NaICl (P1)

This crystal was built from CsCl2 (C2/m) by replacing Cs by K, then replacing 50% of the Cl by I in an ordered pattern, then replacing K by Na.

Our DFT code relaxed the cell in PBEsol, with our DFT code's soft PAW datasets, plane waves to 420 eV, Gaussian smearing of 0.02 eV. A copy was also relaxed with the hybrid HSE06 (our DFT code) and r2SCAN (our DFT code).

Computing times, on virtual CPUs of a shared AMD EPYC server
Method | k-points | One run
PBEsol (our DFT code) | 6×6×3 | 48 s on 1 CPU
r2SCAN (our DFT code) | 6×6×3 | 35 s on 1 CPU
HSE06 (our DFT code) | 4×4×2 | 93 s on 1 CPU
HISS (our DFT code) | 4×4×2 | 2.2 min on 1 CPU
One run is the wall time to compute the 6-atom cell from scratch, at fixed geometry with those k-points, plus any analysis of its bands, orbitals and charges, which differs between methods. Semilocal runs correct the energies, forces and stresses of HSE06 (our DFT code) and HISS (our DFT code) for a coarse k-mesh, and a single run's time leaves them out.

Spin-orbit coupling is left out of the properties listed below, though the crystal holds I. The formation energy's elemental references include the I2 molecule. The HSE06 k-mesh is coarse, which can put its gap about 0.05 eV off.

Property | PBEsol | HSE06 | r2SCAN
Band gap (eV) | 1.62 | 3.16 | 1.91
Formation energy (eV/atom) | −1.163 | −1.161 | −1.280
Volume per atom (Å³) | 31.75 | 34.09 | 32.66
Bulk modulus (GPa) | 13 | 11 | 13

In PBEsol the gap is nearly direct; the valence edge is mainly I p; the conduction edge is mainly I p and Cl p. VdW-DF3-opt2 in the program Quantum ESPRESSO has no result, as its relaxation didn't settle in 14 steps. Local-orbital rev-vdW-DF2 in the program CP2K has no result, as its relaxation didn't settle in 14 steps.

At 0 K, PBEsol finds a vibration that is very soft or unstable, though HSE06 finds no imaginary vibration at the zone centre.

data_NaICl
_symmetry_space_group_name_H-M 'P1'
_symmetry_Int_Tables_number 1
_cell_length_a 4.135
_cell_length_b 4.212
_cell_length_c 10.997
_cell_angle_alpha 94.83
_cell_angle_beta 93
_cell_angle_gamma 91.52
loop_
_atom_site_label
_atom_site_fract_x
_atom_site_fract_y
_atom_site_fract_z
Cl1 0.7589 0.2064 0.3254
I1 0.2716 0.8243 0.6162
I2 0.56 0.3609 0.1008
Cl2 0.3738 0.5387 0.901
Na1 0.7971 0.3404 0.7191
Na2 0.2385 0.7293 0.3376